Relaxed structures: Pb2BiNbO6

In Pb2BiNbO6, every Pb atom was replaced by Ca, Sn or Ba. Each began in the structure of Pb2BiNbO6, and the atoms and the lattice relaxed within its symmetry.

Sn2BiNbO6 (P4/mmm), unstable to distortion according to a learned potential, relaxed in PBEsol (VASP):
{"group": "P4/mmm", "cell": {"a": 4.194, "c": 8.381}, "sites": [["Bi", "1a", 0, 0, 0], ["Nb", "1b", 0, 0, 0.5], ["O", "2e", 0, 0.5, 0.5], ["O", "2f", 0, 0.5, 0], ["O", "2g", 0, 0, 0.2712], ["Sn", "2h", 0.5, 0.5, 0.2567]]}

Ba2BiNbO6 (P4/mmm), held on the lattice of Pb2BiNbO6, relaxed in PBEsol (VASP):
{"group": "P4/mmm", "cell": {"a": 4.217, "c": 8.412}, "sites": [["Ba", "2h", 0.5, 0.5, 0.2525], ["Bi", "1a", 0, 0, 0], ["Nb", "1b", 0, 0, 0.5], ["O", "2e", 0, 0.5, 0.5], ["O", "2f", 0, 0.5, 0], ["O", "2g", 0, 0, 0.2735]]}
